Relaxed structures: ZrTe2

The crystal structure of ZrTe2 was changed from octahedral (1T) to trigonal prismatic (2H) or pyrite. The composition was held, and the atoms and the lattice relaxed within each structure's symmetry.

ZrTe2 (P63/mmc), relaxed in rVV10:
{"group": "P6_3/mmc", "cell": {"a": 3.968, "c": 14.081}, "sites": [["Te", "4f", "1/3", "2/3", 0.6174], ["Zr", "2c", "1/3", "2/3", 0.25]]}

ZrTe2 (Pa-3), unstable to distortion according to a learned potential, relaxed in rVV10:
{"group": "Pa-3", "cell": {"a": 7.212}, "sites": [["Te", "8c", 0.1425, 0.6425, 0.8575], ["Zr", "4a", 0, 0, 0]]}
